Relaxed structures: Mo2AlN

One point defect at a time was put into Mo2AlN: N vacancy; Al-on-Mo antisite. The perfect cell has 32 atoms. Its lattice was held, and the atoms relaxed.

A neutral N vacancy in Mo2AlN (P63/mmc), 32-atom cell, relaxed in r2SCAN (VASP):
{"group": "P-3m1", "cell": {"a": 5.666, "c": 14.668}, "sites": [["Al", "2d", "1/3", "2/3", 0.2421], ["Al", "6i", 0.1666, 0.3331, 0.7529], ["Mo", "2d", "1/3", "2/3", 0.597], ["Mo", "2d", "1/3", "2/3", 0.9035], ["Mo", "6i", 0.1607, 0.3215, 0.0894], ["Mo", "6i", 0.1668, 0.3336, 0.4023], ["N", "1b", 0, 0, 0.5], ["N", "3e", 0, 0.5, 0], ["N", "3f", 0, 0.5, 0.5]]}

A neutral N vacancy in Mo2AlN (P63/mmc), 32-atom cell, relaxed in PBEsol (VASP):
{"group": "P-3m1", "cell": {"a": 5.665, "c": 14.482}, "sites": [["Al", "2d", "1/3", "2/3", 0.2427], ["Al", "6i", 0.1665, 0.3329, 0.7525], ["Mo", "2d", "1/3", "2/3", 0.5959], ["Mo", "2d", "1/3", "2/3", 0.9044], ["Mo", "6i", 0.1605, 0.321, 0.0883], ["Mo", "6i", 0.1669, 0.3337, 0.4035], ["N", "1b", 0, 0, 0.5], ["N", "3e", 0, 0.5, 0], ["N", "3f", 0, 0.5, 0.5]]}

A neutral Al-on-Mo antisite in Mo2AlN (P63/mmc), 32-atom cell, relaxed in r2SCAN (VASP):
{"group": "P3m1", "cell": {"a": 5.666, "c": 14.668}, "sites": [["Al", "1a", 0, 0, 0.0811], ["Al", "1a", 0, 0, 0.751], ["Al", "1c", "2/3", "1/3", 0.25], ["Al", "3d", 0.0008, 0.5004, 0.7507], ["Al", "3d", 0.1693, 0.3387, 0.2502], ["Mo", "1a", 0, 0, 0.4007], ["Mo", "1c", "2/3", "1/3", 0.5967], ["Mo", "1c", "2/3", "1/3", 0.9032], ["Mo", "3d", 0.1667, 0.3333, 0.5964], ["Mo", "3d", 0.167, 0.3341, 0.9048], ["Mo", "3d", 0.5, 0, 0.4044], ["Mo", "3d", 0.5001, 0.0003, 0.0988], ["N", "1b", "1/3", "2/3", 0.0024], ["N", "1b", "1/3", "2/3", 0.5008], ["N", "3d", 0.3325, 0.1663, 0.4997], ["N", "3d", 0.3336, 0.1668, 0.9998]]}

A neutral Al-on-Mo antisite in Mo2AlN (P63/mmc), 32-atom cell, relaxed in PBEsol (VASP):
{"group": "P3m1", "cell": {"a": 5.665, "c": 14.482}, "sites": [["Al", "1a", 0, 0, 0.0835], ["Al", "1a", 0, 0, 0.7504], ["Al", "1c", "2/3", "1/3", 0.2505], ["Al", "3d", 0.0012, 0.5006, 0.7499], ["Al", "3d", 0.1693, 0.3386, 0.2511], ["Mo", "1a", 0, 0, 0.4018], ["Mo", "1c", "2/3", "1/3", 0.5951], ["Mo", "1c", "2/3", "1/3", 0.9026], ["Mo", "3d", 0.0002, 0.5001, 0.0979], ["Mo", "3d", 0.0004, 0.5002, 0.4059], ["Mo", "3d", 0.1667, 0.3334, 0.5952], ["Mo", "3d", 0.1669, 0.3339, 0.9055], ["N", "1b", "1/3", "2/3", 0.0021], ["N", "1b", "1/3", "2/3", 0.5008], ["N", "3d", 0.3315, 0.1657, 0.4997], ["N", "3d", 0.3363, 0.1682, 0.9991]]}
